Relaxed structures: CrCo3

Films of CrCo3 with (111) faces were cut to different thicknesses. Each has the bulk's composition, and bare surfaces. The in-plane lattice was held at the bulk's, and all atoms relaxed.

The (111) surface of CrCo3 (Pm-3m), 4.0 Å film, spin-polarized, relaxed in PBEsol (doubtful):
8
Lattice="4.877 0 0 -2.4385 4.2236 0 0 0 14.9911" pbc="T T F"
Co 0 1.417 6.539
Co -1.211 3.515 6.539
Co 1.211 3.515 6.539
Cr 2.438 1.408 6.601
Cr 0 2.816 8.39
Co 1.227 0.708 8.452
Co 3.65 0.708 8.452
Co 2.438 2.807 8.452

The (111) surface of CrCo3 (Pm-3m), 6.0 Å film, spin-polarized, relaxed in PBEsol (doubtful):
12
Lattice="4.877 0 0 -2.4385 4.2236 0 0 0 16.9823" pbc="T T F"
Co 0 1.421 6.542
Cr 2.438 1.408 6.518
Co -1.208 3.513 6.542
Co 1.208 3.513 6.542
Co 1.219 0.704 8.491
Co 3.658 0.704 8.491
Cr 0 2.816 8.491
Co 2.438 2.816 8.491
Co -1.208 2.118 10.44
Co 1.208 2.118 10.44
Co 0 4.21 10.44
Cr 0 0 10.465

The (111) surface of CrCo3 (Pm-3m), 8.0 Å film, spin-polarized, relaxed in PBEsol (doubtful):
16
Lattice="4.877 0 0 -2.4385 4.2236 0 0 0 18.9734" pbc="T T F"
Co 0 1.42 6.519
Co -1.209 3.514 6.519
Co 1.209 3.514 6.519
Cr 2.438 1.408 6.57
Cr 0 2.816 8.38
Co 1.22 0.704 8.489
Co 3.657 0.704 8.489
Co 2.438 2.815 8.489
Co 2.438 0.001 10.485
Co 1.22 2.111 10.485
Co 3.657 2.111 10.485
Cr 0 0 10.594
Cr 2.438 1.408 12.404
Co 0 1.396 12.455
Co -1.229 3.525 12.455
Co 1.229 3.525 12.455
